Relaxed structures: SrCa3Hf4O12

In SrCa3Hf4O12, one Ca atom in 6 (site 2 of 3) was replaced by In, Sb or Ba. All runs used one cell of 40 atoms, in which the atoms and the lattice relaxed.

SrCa3Hf4O12 (Pm), relaxed in HSE06:
{"group": "Pm", "cell": {"a": 5.614, "b": 8.028, "c": 5.754, "beta": 90.08}, "sites": [["Ca", "1a", 0.4752, 0, 0.4945], ["Ca", "1b", 0.4978, 0.5, 0.5838], ["Ca", "1b", 0.9778, 0.5, 0.0921], ["Hf", "2c", 0.4879, 0.2529, 0.0407], ["Hf", "2c", 0.9891, 0.2521, 0.543], ["O", "1a", 0.5665, 0, 0.08], ["O", "1a", 0.8893, 0, 0.5603], ["O", "1b", 0.0881, 0.5, 0.5099], ["O", "1b", 0.3862, 0.5, 0.9986], ["O", "2c", 0.1961, 0.2089, 0.2508], ["O", "2c", 0.2902, 0.1984, 0.7421], ["O", "2c", 0.6943, 0.3059, 0.3348], ["O", "2c", 0.7894, 0.302, 0.8403], ["Sr", "1a", 0.9981, 0, 0.004]]}

SrCa3Hf4O12 (Pm), relaxed in PBEsol:
{"group": "Pm", "cell": {"a": 5.585, "b": 7.989, "c": 5.735, "beta": 90.12}, "sites": [["Ca", "1a", 0.4739, 0, 0.4924], ["Ca", "1b", 0.4986, 0.5, 0.5855], ["Ca", "1b", 0.9772, 0.5, 0.0943], ["Hf", "2c", 0.488, 0.2531, 0.0406], ["Hf", "2c", 0.9889, 0.2521, 0.5432], ["O", "1a", 0.5685, 0, 0.0807], ["O", "1a", 0.8863, 0, 0.5608], ["O", "1b", 0.0909, 0.5, 0.5088], ["O", "1b", 0.3828, 0.5, 0.9968], ["O", "2c", 0.1956, 0.2076, 0.2504], ["O", "2c", 0.2913, 0.1967, 0.7412], ["O", "2c", 0.6935, 0.3077, 0.3356], ["O", "2c", 0.7908, 0.3036, 0.8416], ["Sr", "1a", 0.9986, 0, 0.002]]}

SrCa3Hf4O12 (Pm), relaxed in r2SCAN:
{"group": "Pm", "cell": {"a": 5.61, "b": 8.022, "c": 5.753, "beta": 90.09}, "sites": [["Ca", "1a", 0.4749, 0, 0.4934], ["Ca", "1b", 0.4981, 0.5, 0.5847], ["Ca", "1b", 0.9777, 0.5, 0.0934], ["Hf", "2c", 0.4879, 0.2531, 0.0406], ["Hf", "2c", 0.9891, 0.2522, 0.5432], ["O", "1a", 0.5658, 0, 0.0797], ["O", "1a", 0.8889, 0, 0.5593], ["O", "1b", 0.0886, 0.5, 0.5104], ["O", "1b", 0.3853, 0.5, 0.9982], ["O", "2c", 0.1959, 0.2093, 0.2506], ["O", "2c", 0.2909, 0.1982, 0.7415], ["O", "2c", 0.6941, 0.3063, 0.335], ["O", "2c", 0.7899, 0.3024, 0.8408], ["Sr", "1a", 0.9979, 0, 0.0036]]}

SrCa3Hf4O12 (Pm), relaxed in r2SCAN+rVV10:
{"group": "Pm", "cell": {"a": 5.594, "b": 7.999, "c": 5.738, "beta": 90.11}, "sites": [["Ca", "1a", 0.4747, 0, 0.4927], ["Ca", "1b", 0.4983, 0.5, 0.5853], ["Ca", "1b", 0.9778, 0.5, 0.0942], ["Hf", "2c", 0.4879, 0.2532, 0.0406], ["Hf", "2c", 0.9891, 0.2522, 0.5434], ["O", "1a", 0.5664, 0, 0.0797], ["O", "1a", 0.8881, 0, 0.5594], ["O", "1b", 0.0894, 0.5, 0.5101], ["O", "1b", 0.3843, 0.5, 0.9976], ["O", "2c", 0.1953, 0.2091, 0.2501], ["O", "2c", 0.2917, 0.1978, 0.7409], ["O", "2c", 0.6933, 0.3066, 0.3356], ["O", "2c", 0.7907, 0.3029, 0.8415], ["Sr", "1a", 0.998, 0, 0.0031]]}

In substituting for Ca (site 2 of 3) in SrCa3Hf4O12 (Pm), 1 in 6, spin-polarized, relaxed in HSE06:
40
Lattice="-5.6367 0 5.7727 5.6076 0 5.7501 -5.6222 8.0444 0.0113" pbc="T T T"
Sr -5.605 8.039 0.062
O -1.125 1.661 1.483
O -3.917 5.613 1.951
Ca -2.656 0.017 2.816
O -0.479 4.022 2.968
Hf -5.555 6.051 3.141
O 0.629 0.007 3.211
Hf 0.056 2.032 3.151
Ca -2.788 4.022 3.291
O -1.653 1.607 4.266
O -1.653 6.437 4.266
O -7.222 6.506 4.333
O 1.087 2.322 4.928
O -4.46 2.436 4.853
O -4.46 5.609 4.853
Sr 0.003 0.006 5.813
O -2.187 4.022 5.792
O -7.813 4.022 5.949
Hf -2.75 2.016 5.955
Hf 2.865 2.044 5.956
Hf -8.379 6.001 5.978
Hf -2.75 6.028 5.955
O -3.197 0.011 6.227
O -3.197 8.034 6.227
Ca -5.512 4.022 6.303
Ca 0.128 4.022 6.287
O -1.157 1.669 7.238
O -1.157 6.375 7.238
O -6.761 6.384 7.256
O 1.691 2.432 7.701
O -3.929 2.472 7.678
O -3.929 5.572 7.678
Ca -8.293 8.028 8.588
O -0.528 4.022 8.661
In -2.75 4.022 8.816
Hf 0.053 1.993 8.891
Hf -5.581 6.013 8.924
O -5.008 8.037 8.984
O -1.614 1.538 10.083
O -4.55 5.722 10.701

In substituting for Ca (site 2 of 3) in SrCa3Hf4O12 (Pm), 1 in 6, spin-polarized, relaxed in PBEsol:
40
Lattice="-5.6081 0 5.7467 5.5841 0 5.7291 -5.5961 8.0073 0.0088" pbc="T T T"
Sr -5.581 8.004 0.046
O -1.119 1.646 1.469
O -3.887 5.57 1.943
Ca -2.642 0.011 2.796
O -0.499 4.004 2.942
Hf 0.052 2.024 3.136
Hf -5.522 6.024 3.125
O 0.642 0.008 3.202
Ca -2.786 4.004 3.308
O -1.65 1.58 4.242
O -1.65 6.427 4.242
O -7.193 6.487 4.301
O -4.443 2.435 4.84
O -4.443 5.572 4.84
O 1.074 2.327 4.914
O -2.156 4.004 5.736
Sr 0.003 0.004 5.775
Hf -2.732 2.013 5.935
Hf 2.853 2.03 5.931
O -7.755 4.004 5.864
Hf -8.34 5.977 5.949
Hf -2.732 5.995 5.935
O -3.188 0.009 6.202
O -3.188 7.998 6.202
Ca -5.476 4.004 6.284
Ca 0.126 4.004 6.278
O -1.138 1.658 7.201
O -1.138 6.349 7.201
O -6.727 6.362 7.216
O -3.909 2.46 7.648
O -3.909 5.547 7.648
O 1.697 2.437 7.672
Ca -8.25 7.997 8.543
O -0.515 4.004 8.635
Hf 0.062 1.984 8.854
In -2.74 4.004 8.868
Hf -5.556 5.984 8.882
O -4.966 7.999 8.948
O -1.609 1.52 10.03
O -4.534 5.68 10.661

In substituting for Ca (site 2 of 3) in SrCa3Hf4O12 (Pm), 1 in 6, spin-polarized, relaxed in r2SCAN:
40
Lattice="-5.6344 0 5.7692 5.6054 0 5.7468 -5.6199 8.0387 0.0112" pbc="T T T"
Sr -5.602 8.034 0.06
O -1.126 1.661 1.482
O -3.913 5.606 1.95
Ca -2.654 0.015 2.809
O -0.482 4.019 2.968
Hf 0.055 2.031 3.149
Hf -5.55 6.046 3.138
O 0.631 0.007 3.204
Ca -2.788 4.019 3.3
O -1.656 1.603 4.26
O -1.656 6.436 4.26
O -7.222 6.502 4.326
O 1.08 2.321 4.93
O -4.461 2.438 4.854
O -4.461 5.601 4.854
Sr 0.003 0.004 5.807
O -2.182 4.019 5.782
Hf 2.864 2.043 5.95
O -7.805 4.019 5.944
Hf -2.748 2.016 5.95
Hf -8.376 5.995 5.972
Hf -2.748 6.023 5.95
O -3.192 0.01 6.22
O -3.192 8.029 6.22
Ca -5.507 4.019 6.307
Ca 0.127 4.019 6.291
O -1.156 1.673 7.233
O -1.156 6.366 7.233
O -6.76 6.378 7.251
O 1.693 2.432 7.697
O -3.928 2.468 7.673
O -3.928 5.57 7.673
Ca -8.289 8.024 8.578
O -0.525 4.019 8.66
In -2.748 4.019 8.828
Hf 0.056 1.993 8.885
Hf -5.579 6.008 8.918
O -5.003 8.032 8.973
O -1.617 1.537 10.073
O -4.554 5.718 10.7

In substituting for Ca (site 2 of 3) in SrCa3Hf4O12 (Pm), 1 in 6, spin-polarized, relaxed in r2SCAN+rVV10:
40
Lattice="-5.6168 0 5.7525 5.5898 0 5.732 -5.6033 8.0161 0.0103" pbc="T T T"
Sr -5.587 8.012 0.055
O -1.118 1.657 1.472
O -3.896 5.586 1.947
Ca -2.647 0.013 2.799
O -0.483 4.008 2.957
Hf 0.056 2.025 3.14
Hf -5.532 6.028 3.129
O 0.634 0.007 3.196
Ca -2.78 4.008 3.3
O -1.655 1.595 4.242
O -1.655 6.421 4.242
O -7.206 6.487 4.306
O -4.452 2.435 4.844
O -4.452 5.581 4.844
O 1.071 2.317 4.922
Sr 0.003 0.004 5.787
O -2.169 4.008 5.757
Hf -2.739 2.012 5.935
Hf 2.855 2.037 5.933
O -7.775 4.008 5.914
Hf -2.739 6.004 5.935
Hf -8.351 5.979 5.954
O -3.183 0.009 6.202
O -3.183 8.007 6.202
Ca -5.491 4.008 6.293
Ca 0.125 4.008 6.278
O -1.145 1.669 7.208
O -1.145 6.347 7.208
O -6.734 6.359 7.225
O 1.694 2.43 7.679
O -3.908 2.462 7.657
O -3.908 5.554 7.657
O -0.528 4.008 8.639
Ca -8.263 8.003 8.551
In -2.741 4.008 8.826
Hf 0.058 1.988 8.861
Hf -5.561 5.991 8.893
O -4.983 8.009 8.949
O -1.616 1.529 10.038
O -4.545 5.699 10.674

Sb substituting for Ca (site 2 of 3) in SrCa3Hf4O12 (Pm), 1 in 6, spin-polarized, relaxed in HSE06:
40
Lattice="-5.6958 0 5.7836 5.6317 0 5.7275 -5.6638 8.0617 0.028" pbc="T T T"
Sr -5.624 8.056 0.108
O -1.092 1.688 1.458
O -3.845 5.871 2.024
Ca -2.738 0.049 2.817
O -5.629 4.031 2.965
O -0.508 4.031 2.984
Ca -2.878 4.031 3.101
O 0.6 0.045 3.198
Hf -0.003 2.034 3.174
Hf -5.59 6.065 3.165
O -1.683 1.578 4.26
O -7.317 6.459 4.318
O -1.683 6.484 4.26
O -4.572 2.315 4.962
O 1.047 2.296 4.966
O -4.572 5.746 4.962
O -2.275 4.031 5.594
Sr 0.008 0.006 5.836
Hf -2.78 2.038 5.911
Hf 2.856 2.028 5.943
Hf -2.78 6.024 5.911
Hf -8.472 6.034 6
O -3.187 0.044 6.226
O -7.996 4.031 6.159
O -3.187 8.018 6.226
Ca -5.654 4.031 6.285
Ca 0.009 4.031 6.26
O -1.16 1.793 7.206
O -1.16 6.269 7.206
O -6.788 6.374 7.242
O -3.982 2.565 7.709
O -3.982 5.497 7.709
O 1.786 2.191 7.752
Ca -8.434 8.013 8.601
Sb -2.945 4.031 8.709
Hf 0.041 1.997 8.892
Hf -5.699 6.027 8.958
O -5.096 8.016 8.981
O -1.685 1.603 10.046
O -4.649 5.765 10.75

Sb substituting for Ca (site 2 of 3) in SrCa3Hf4O12 (Pm), 1 in 6, spin-polarized, relaxed in PBEsol:
40
Lattice="-5.6675 0 5.759 5.6021 0 5.7016 -5.6348 8.0226 0.0287" pbc="T T T"
Sr -5.601 8.014 0.099
O -1.096 1.66 1.457
O -3.829 5.817 2.017
Ca -2.712 0.045 2.788
O -5.653 4.011 2.967
O -0.51 4.011 2.953
Ca -2.84 4.011 3.087
O 0.622 0.043 3.194
Hf 0.007 2.026 3.158
Hf -5.556 6.042 3.155
O -1.677 1.556 4.237
O -1.677 6.467 4.237
O -7.292 6.437 4.288
O -4.568 2.313 4.956
O 1.023 2.302 4.961
O -4.568 5.709 4.956
O -2.249 4.011 5.542
Sr 0.002 0.009 5.8
Hf -2.77 2.029 5.885
Hf 2.837 2.023 5.907
Hf -2.77 5.994 5.885
Hf -8.432 5.999 5.965
O -7.928 4.011 6.136
O -3.185 0.037 6.193
O -3.185 7.986 6.193
Ca -5.611 4.011 6.272
Ca 0.003 4.011 6.251
O -1.157 1.772 7.177
O -1.157 6.251 7.177
O -6.764 6.362 7.216
O 1.773 2.206 7.719
O -3.962 2.537 7.674
O -3.962 5.486 7.674
Ca -8.379 7.977 8.547
Sb -2.88 4.011 8.684
Hf 0.046 1.981 8.857
Hf -5.661 5.997 8.917
O -5.046 7.98 8.953
O -1.69 1.586 9.99
O -4.645 5.721 10.72

Sb substituting for Ca (site 2 of 3) in SrCa3Hf4O12 (Pm), 1 in 6, spin-polarized, relaxed in r2SCAN:
40
Lattice="-5.6931 0 5.7796 5.6277 0 5.7221 -5.6604 8.0588 0.0287" pbc="T T T"
Sr -5.623 8.052 0.109
O -1.094 1.69 1.458
O -3.844 5.87 2.023
Ca -2.734 0.04 2.81
O -5.623 4.029 2.968
O -0.511 4.029 2.982
Ca -2.876 4.029 3.101
O 0.603 0.046 3.192
Hf -0.004 2.035 3.171
Hf -5.584 6.064 3.164
O -1.685 1.573 4.253
O -7.313 6.462 4.316
O -1.685 6.485 4.253
O -4.574 2.319 4.962
O 1.04 2.298 4.968
O -4.574 5.74 4.962
O -2.268 4.029 5.576
Sr 0.005 0.007 5.831
Hf -2.78 2.039 5.903
Hf 2.852 2.028 5.936
Hf -2.78 6.02 5.903
Hf -8.469 6.03 5.993
O -3.183 0.043 6.214
O -7.994 4.029 6.167
O -3.183 8.015 6.214
Ca -5.652 4.029 6.286
Ca 0.009 4.029 6.261
O -1.161 1.795 7.202
O -1.161 6.264 7.202
O -6.787 6.369 7.238
O 1.783 2.188 7.745
O -3.981 2.558 7.702
O -3.981 5.5 7.702
Ca -8.427 8.019 8.589
Sb -2.934 4.029 8.706
Hf 0.043 1.995 8.886
Hf -5.697 6.024 8.951
O -5.09 8.013 8.971
O -1.685 1.597 10.038
O -4.654 5.761 10.747

Sb substituting for Ca (site 2 of 3) in SrCa3Hf4O12 (Pm), 1 in 6, spin-polarized, relaxed in r2SCAN+rVV10:
40
Lattice="-5.6756 0 5.7629 5.6111 0 5.7064 -5.6434 8.0365 0.0283" pbc="T T T"
Sr -5.607 8.028 0.106
O -1.089 1.681 1.451
O -3.833 5.847 2.018
Ca -2.721 0.035 2.798
O -5.618 4.018 2.967
O -0.511 4.018 2.967
Ca -2.864 4.018 3.101
O 0.608 0.045 3.185
Hf -0.001 2.03 3.161
Hf -5.566 6.049 3.156
O -1.683 1.566 4.236
O -1.683 6.471 4.236
O -7.297 6.448 4.297
O -4.566 2.315 4.954
O 1.03 2.296 4.958
O -4.566 5.721 4.954
O -2.255 4.018 5.553
Sr 0.004 0.008 5.812
Hf -2.772 2.034 5.887
Hf 2.843 2.024 5.917
Hf -2.772 6.003 5.887
Hf -8.444 6.013 5.974
O -7.962 4.018 6.145
O -3.177 0.042 6.195
O -3.177 7.995 6.195
Ca -5.633 4.018 6.269
Ca 0.014 4.018 6.251
O -1.156 1.786 7.181
O -1.156 6.25 7.181
O -6.765 6.355 7.214
O 1.778 2.19 7.724
O -3.965 2.548 7.682
O -3.965 5.489 7.682
Ca -8.397 8.001 8.561
Sb -2.914 4.018 8.689
Hf 0.045 1.988 8.863
Hf -5.677 6.006 8.924
O -5.067 7.991 8.948
O -1.686 1.588 10.003
O -4.646 5.74 10.721

Ba substituting for Ca (site 2 of 3) in SrCa3Hf4O12 (Pm), 1 in 6, relaxed in HSE06:
40
Lattice="-5.6712 0 5.7764 5.6722 0 5.7833 -5.6717 8.0689 -0.0034" pbc="T T T"
Sr -5.648 8.062 0.065
O -1.186 1.601 1.514
O -3.931 5.675 1.92
Ca -8.358 8.064 2.841
O -0.48 4.034 2.963
Hf 0.027 2.015 3.141
Hf -5.565 6.067 3.139
O 0.642 0.005 3.255
Ca -2.873 4.034 3.318
O -1.642 1.582 4.303
O -7.255 6.456 4.33
O -1.642 6.487 4.303
O -4.436 2.446 4.813
O -4.436 5.623 4.813
O 1.186 2.388 4.866
Sr 0.024 0.006 5.848
O -2.215 4.034 5.84
O -7.858 4.034 5.924
Hf -2.777 2.017 5.978
Hf 2.912 2.024 6.027
Hf -8.432 6.045 6.02
Hf -2.777 6.052 5.978
O -3.206 0.001 6.204
O -3.206 8.068 6.204
Ca -5.518 4.034 6.28
Ca 0.134 4.034 6.296
O -1.174 1.715 7.286
O -1.174 6.354 7.286
O -6.857 6.468 7.291
O -4.094 2.351 7.578
O -4.094 5.718 7.578
O 1.742 2.393 7.704
Ca -2.686 0.004 8.624
O -0.251 4.034 8.714
Hf 0.107 2.002 8.922
Hf -5.645 6.054 8.918
Ba -2.769 4.034 9.022
O -5.029 8.064 9.031
O -1.583 1.613 10.114
O -4.485 5.681 10.643

Ba substituting for Ca (site 2 of 3) in SrCa3Hf4O12 (Pm), 1 in 6, relaxed in PBEsol:
40
Lattice="-5.6447 0 5.7547 5.6461 0 5.7619 -5.6454 8.0291 -0.0036" pbc="T T T"
Sr -5.625 8.021 0.056
O -1.18 1.578 1.507
O -3.907 5.632 1.917
Ca -8.313 8.02 2.82
O -0.495 4.015 2.948
Hf 0.025 2.006 3.131
Hf -5.537 6.04 3.127
O 0.66 0.007 3.249
Ca -2.867 4.015 3.317
O -1.642 1.556 4.281
O -7.225 6.437 4.308
O -1.642 6.473 4.281
O -4.421 2.453 4.801
O -4.421 5.576 4.801
O 1.172 2.387 4.856
Sr 0.021 0.008 5.817
O -2.182 4.015 5.811
O -7.803 4.015 5.895
Hf -2.763 2.009 5.953
Hf 2.899 2.015 6.003
Hf -8.392 6.014 5.996
Hf -2.763 6.02 5.953
O -3.203 0.001 6.186
O -3.203 8.028 6.186
Ca -5.49 4.015 6.265
Ca 0.141 4.015 6.285
O -1.168 1.697 7.258
O -1.168 6.332 7.258
O -6.825 6.451 7.262
O -4.077 2.35 7.549
O -4.077 5.679 7.549
O 1.739 2.397 7.679
Ca -2.667 0.009 8.582
O -0.258 4.015 8.676
Hf 0.109 1.989 8.889
Hf -5.62 6.023 8.886
Ba -2.757 4.015 8.993
O -4.985 8.022 9.004
O -1.579 1.592 10.07
O -4.472 5.643 10.611

Ba substituting for Ca (site 2 of 3) in SrCa3Hf4O12 (Pm), 1 in 6, relaxed in r2SCAN:
40
Lattice="-5.6713 0 5.7745 5.6721 0 5.7812 -5.6717 8.0643 -0.0033" pbc="T T T"
Sr -5.647 8.058 0.067
O -1.189 1.6 1.516
O -3.93 5.672 1.92
Ca -8.357 8.057 2.836
O -0.481 4.032 2.964
Hf 0.025 2.014 3.141
Hf -5.564 6.065 3.139
O 0.646 0.005 3.25
Ca -2.875 4.032 3.321
O -1.646 1.578 4.298
O -7.255 6.456 4.329
O -1.646 6.486 4.298
O -4.437 2.449 4.813
O -4.437 5.615 4.813
O 1.182 2.386 4.868
Sr 0.025 0.007 5.848
O -2.211 4.032 5.836
O -7.854 4.032 5.927
Hf -2.776 2.016 5.973
Hf 2.912 2.023 6.025
Hf -8.431 6.041 6.018
Hf -2.776 6.048 5.973
O -3.202 0.001 6.199
O -3.202 8.063 6.199
Ca -5.519 4.032 6.281
Ca 0.136 4.032 6.3
O -1.176 1.718 7.286
O -1.176 6.346 7.286
O -6.86 6.464 7.29
O -4.099 2.344 7.571
O -4.099 5.72 7.571
O 1.742 2.392 7.701
Ca -2.685 0.007 8.617
O -0.243 4.032 8.715
Hf 0.109 2 8.92
Hf -5.646 6.05 8.916
Ba -2.768 4.032 9.014
O -5.026 8.059 9.025
O -1.583 1.608 10.11
O -4.49 5.678 10.643

Ba substituting for Ca (site 2 of 3) in SrCa3Hf4O12 (Pm), 1 in 6, relaxed in r2SCAN+rVV10:
40
Lattice="-5.655 0 5.7585 5.6559 0 5.7652 -5.6555 8.0407 -0.0034" pbc="T T T"
Sr -5.631 8.034 0.065
O -1.181 1.594 1.507
O -3.914 5.654 1.919
Ca -8.334 8.031 2.824
O -0.484 4.02 2.954
Hf 0.025 2.008 3.134
Hf -5.547 6.048 3.131
O 0.65 0.006 3.244
Ca -2.865 4.02 3.315
O -1.647 1.569 4.281
O -7.239 6.443 4.312
O -1.647 6.471 4.281
O -4.431 2.446 4.806
O -4.431 5.595 4.806
O 1.173 2.383 4.86
Sr 0.025 0.007 5.83
O -2.199 4.02 5.816
O -7.827 4.02 5.907
Hf -2.769 2.011 5.955
Hf 2.904 2.018 6.007
Hf -8.407 6.023 6
Hf -2.769 6.03 5.955
O -3.195 0.001 6.182
O 2.46 -0.001 6.185
Ca -5.505 4.02 6.267
Ca 0.136 4.02 6.287
O -1.169 1.713 7.262
O -1.169 6.327 7.262
O -6.836 6.447 7.266
O -4.083 2.337 7.554
O -4.083 5.704 7.554
O 1.742 2.387 7.684
Ca -2.678 0.01 8.589
O -0.244 4.02 8.692
Hf 0.109 1.993 8.897
Hf -5.631 6.032 8.893
Ba -2.76 4.02 8.99
O -5.005 8.034 9.003
O -1.583 1.598 10.077
O -4.482 5.657 10.618
